Relaxed structures: MgCd2HgTe4

In MgCd2HgTe4, every Te atom was replaced by S or Se. Each began in the structure of MgCd2HgTe4, and the atoms and the lattice relaxed within its symmetry.

MgCd2HgTe4 (I-42m), relaxed in PBEsol (our DFT code):
{"group": "I-42m", "cell": {"a": 6.474, "c": 12.991}, "sites": [["Cd", "4d", 0, 0.5, 0.25], ["Hg", "2b", 0, 0, 0.5], ["Mg", "2a", 0, 0, 0], ["Te", "8i", 0.2478, 0.2478, 0.1247]]}

MgCd2HgTe4 (I-42m), relaxed in LDA (Quantum ESPRESSO):
{"group": "I-42m", "cell": {"a": 6.395, "c": 12.84}, "sites": [["Cd", "4d", 0, 0.5, 0.25], ["Hg", "2b", 0, 0, 0.5], ["Mg", "2a", 0, 0, 0], ["Te", "8i", 0.2471, 0.2471, 0.1247]]}

MgCd2HgSe4 (I-42m), relaxed in r2SCAN (our DFT code):
{"group": "I-42m", "cell": {"a": 6.089, "c": 12.227}, "sites": [["Cd", "4d", 0, 0.5, 0.25], ["Hg", "2b", 0, 0, 0.5], ["Mg", "2a", 0, 0, 0], ["Se", "8i", 0.2423, 0.2423, 0.1233]]}

MgCd2HgSe4 (I-42m), relaxed in LDA (Quantum ESPRESSO):
{"group": "I-42m", "cell": {"a": 5.968, "c": 12.009}, "sites": [["Cd", "4d", 0, 0.5, 0.25], ["Hg", "2b", 0, 0, 0.5], ["Mg", "2a", 0, 0, 0], ["Se", "8i", 0.2435, 0.2435, 0.1238]]}
